Hexagonal Ir4SiPd from first principles

Ir4SiPd was modelled from Co4SiGe (P-6m2; itself made from Co2Ge by substitution) by replacing Co by Ru, then replacing Ge by Pd, then replacing Ru by Ir.

We optimised the atoms and lattice with plane-wave PBE in Quantum ESPRESSO, keeping the symmetry. We then ran r2SCAN (VASP) on the result. For comparison we relaxed it with the machine-learned potential PET-OMat-S.

Computing times, on virtual CPUs of a shared server
Method | k-points | One run
PBE (Quantum ESPRESSO) | 10×10×7 | 86 s on 6 CPUs
r2SCAN (VASP) | 10×10×7 | not given
PET-OMat-S | n/a | under 1 s on 1 CPU
One run is the wall time to compute the 6-atom cell from scratch, at fixed geometry with those k-points, plus any analysis of its bands, orbitals and charges, which differs between methods.

A machine-learned potential finds that this structure, once disturbed, distorts and gains at least 127 meV per atom. The density of states is a broadened average over interpolated bands, and can be 20% or more from the value at the Fermi level itself.

Hexagonal, P-6m2 (No. 187), with a = 4.321 Å, c = 5.364 Å
Si 1c (1/3, 2/3, 0)
Ir 1d (1/3, 2/3, 1/2), 2i (2/3, 1/3, 0.252), 1a (0, 0, 0)
Pd 1b (0, 0, 1/2)

At 0 K, PET-OMat-S finds it unstable, with imaginary vibration at the zone centre (down to 73i cm⁻¹). In PBE it is unstable against its elements.

Formation energy (eV/atom): PBE gives 0.093, PET-OMat-S gives 0.084
Volume per atom (Å³): PBE gives 14.46, PET-OMat-S gives 14.46
Bulk modulus (GPa): PET-OMat-S gives 271
Density of states at E_F (states/eV per atom): PBE gives 0.86, r2SCAN gives 0.77

It has no band gap in PBE, and the states at the Fermi level are mainly Ir d.